Fe5Ga4Si (P4/mmm)

Fe5Ga4Si was modelled from Fe5Al4Si (P4/mmm) by replacing Al by Ga.

The geometry is from PBEsol (our DFT code, 420 eV cutoff) under symmetry constraints. Single-point runs followed with the hybrid HSE06 (our DFT code). Values from the machine-learned potential PET-OMat-S follow a separate relaxation.

Computing times, on virtual CPUs of a shared AMD EPYC server
Method | k-points | One run
PBEsol (our DFT code) | 12×12×2 | 62 s on 1 CPU
HSE06 (our DFT code) | 11×11×2 | 56 s on 8 CPUs
PET-OMat-S | n/a | under 1 s on 1 CPU
PBEsol+DMFT (w2dynamics) | 12×12×2 | not given
One run is the wall time to compute the 10-atom cell from scratch, at fixed geometry with those k-points, plus any analysis of its bands, orbitals and charges, which differs between methods. DMFT's k-points and times are for primitive cells, which can have fewer atoms, and one run covers its bands and all the iterations of its loop.

HSE06 tends to make a metal's bands too wide and its moments too large, so a GGA is often nearer to measurement. The density of states is a broadened average over interpolated bands, and can be 20% or more from the value at the Fermi level itself. Bulk Fe5Ga4Si was computed with parallel spins. At its relaxed geometry under PBEsol, one antiparallel start ends within 15 meV per magnetic atom, so the true order is left open.

data_Fe5Ga4Si
_symmetry_space_group_name_H-M 'P4/mmm'
_symmetry_Int_Tables_number 123
_cell_length_a 2.81
_cell_length_b 2.81
_cell_length_c 14.318
_cell_angle_alpha 90
_cell_angle_beta 90
_cell_angle_gamma 90
loop_
_atom_site_label
_atom_site_fract_x
_atom_site_fract_y
_atom_site_fract_z
Ga1 0.5 0.5 0.1019
Ga2 0.5 0.5 0.3048
Si1 0.5 0.5 0.5
Fe1 0 0 0
Fe2 0 0 0.2036
Fe3 0 0 0.4088

At 0 K, PBEsol finds no imaginary vibration at the zone centre.

Property | PBEsol | HSE06 | PET-OMat-S
Formation energy (eV/atom) | −0.237 | n/a | −0.133
Spin moment per atom (μB) | 0.22 | 0.71 | n/a
Volume per atom (Å³) | 11.31 | n/a | 11.79
Bulk modulus (GPa) | n/a | n/a | 175
Density of states at E_F (states/eV per atom) | 1.01 | 0.35 | n/a
Highest phonon at Γ (cm⁻¹) | 362 | n/a | 341

It has no band gap in PBEsol, and the states at the Fermi level are mainly Fe d. It has none in HSE06 either. r2SCAN in the program GPAW has no result, as it didn't converge within the allowed steps. Dynamical mean-field theory (PBEsol+DMFT in w2dynamics; U = 6.6 eV and J = 0.82 eV on Fe d) describes the paramagnet at 600 K. Such results depend on U and J. The paramagnet is a Fermi liquid. It has a mass enhancement of 1.7 and unscreened d moments of up to 0.7 μB.